Relaxed structures: MgSc

Films of MgSc with (110) faces were cut to different thicknesses. Each has the bulk's composition, and bare surfaces. The in-plane lattice was held at the bulk's, and all atoms relaxed.

The (110) surface of MgSc (Pm-3m), 5.0 Å film, relaxed in PBEsol (VASP):
4
Lattice="3.5635 0 0 0 5.0396 0 0 0 15.5199" pbc="T T F"
Mg 1.782 1.26 6.15
Sc 0 3.78 6.934
Sc 0 1.26 8.586
Mg 1.782 3.78 9.37

The (110) surface of MgSc (Pm-3m), 7.6 Å film, relaxed in PBEsol (VASP):
6
Lattice="3.5635 0 0 0 5.0396 0 0 0 18.0397" pbc="T T F"
Mg 1.782 1.26 6.466
Sc 0 3.78 6.639
Sc 0 1.26 9.02
Mg 1.782 3.78 9.02
Sc 0 3.78 11.401
Mg 1.782 1.26 11.574

The (110) surface of MgSc (Pm-3m), 10.1 Å film, relaxed in PBEsol (VASP):
8
Lattice="3.5635 0 0 0 5.0396 0 0 0 20.5596" pbc="T T F"
Mg 1.782 1.26 6.216
Sc 0 3.78 6.78
Sc 0 1.26 8.755
Mg 1.782 3.78 9.243
Mg 1.782 1.26 11.316
Sc 0 3.78 11.805
Sc 0 1.26 13.779
Mg 1.782 3.78 14.344

The (110) surface of MgSc (Pm-3m), 12.6 Å film, relaxed in PBEsol (VASP):
10
Lattice="3.5635 0 0 0 5.0396 0 0 0 23.0795" pbc="T T F"
Mg 1.782 1.26 6.346
Sc 0 3.78 6.711
Sc 0 1.26 8.892
Mg 1.782 3.78 9.114
Mg 1.782 1.26 11.54
Sc 0 3.78 11.54
Mg 1.782 3.78 13.966
Sc 0 1.26 14.188
Sc 0 3.78 16.368
Mg 1.782 1.26 16.734
